Crystal record: YTeH (P-6m2)

The starting structure is a calculated one, made by putting other elements into a structure from the Materials Project or the Crystallography Open Database and relaxing it with the learned potential PET-OMat.

Structure relaxed by r2SCAN in the program VASP. Also run on that structure: the hybrid HSE06 (VASP).

Computing times, on virtual CPUs of a shared Intel Xeon server
Method | k-points | One run
r2SCAN (VASP) | 8×8×6 | 35 s on 1 CPU
MS-PBEl (VASP) | 8×8×6 | 48 s on 1 CPU
r2SCAN+rVV10 (VASP) | 8×8×6 | 71 s on 1 CPU
HSE06 (VASP) | 4×4×4 | 2.3 min on 1 CPU
DD-RSH-CAM (VASP) | 4×4×4 | 2.8 min on 1 CPU
One run is the wall time to compute the 3-atom cell from scratch, at fixed geometry with those k-points, plus any analysis of its bands, orbitals and charges, which differs between methods. One run of DD-RSH-CAM (VASP) leaves out the run for its permittivity.

Spin-orbit coupling is left out of the gap, though the crystal holds Te. A mobility here is the drift mobility that phonons alone allow, with no impurities, defects or alloy disorder; a Hall mobility can be 0.6 to 2 times that. It is from the Boltzmann equation at the r2SCAN geometry, with bands fitted to a separate HSE06 run and spin–orbit coupling added. The phonons and couplings are PBEsol's, as the program for them takes no meta-GGA. The phonons are adjusted to match the speeds of sound and zone-centre vibrations of r2SCAN (VASP), and PBEsol's permittivity is lowered by a rule tuned to measured ones. In tests with r2SCAN the mobility was 0.7 to 1.2 times the highest measured one for the purest crystals (Si, Ge, GaAs and InP). Across 33 crystals this ratio was typically 1.3, as it was with PBEsol, and between 0.8 and 5 in four cases out of five. A change of under about 10% can be numerical. For electrons, two kinds of valley lie so close in energy that HSE06's usual error could change the mobility greatly.

The crystal is hexagonal (P-6m2). Its primitive cell in fractional coordinates:
a, b, c = 4.007, 4.007, 4.231 Å; α, β, γ = 90°, 90°, 120°
H 0.3333 0.6667 0
Y 0 0 0
Te 0.6667 0.3333 0.5

Property | Method and value
Band gap (eV) | r2SCAN gives 1.92, HSE06 gives 2.27
Formation energy (eV/atom) | r2SCAN gives −1.352
Volume per atom (Å³) | r2SCAN gives 19.61
Electron mobility at 300 K (mean over directions), in cm²/(V s) | r2SCAN gives 162

In r2SCAN the gap is direct; the valence edge is mainly Te p and H s; the conduction edge is mainly Y d. PBEsol+SOC in the program GPAW disagrees on the band gap, giving 1.32 eV.

At 0 K, r2SCAN finds no imaginary vibration at the zone centre.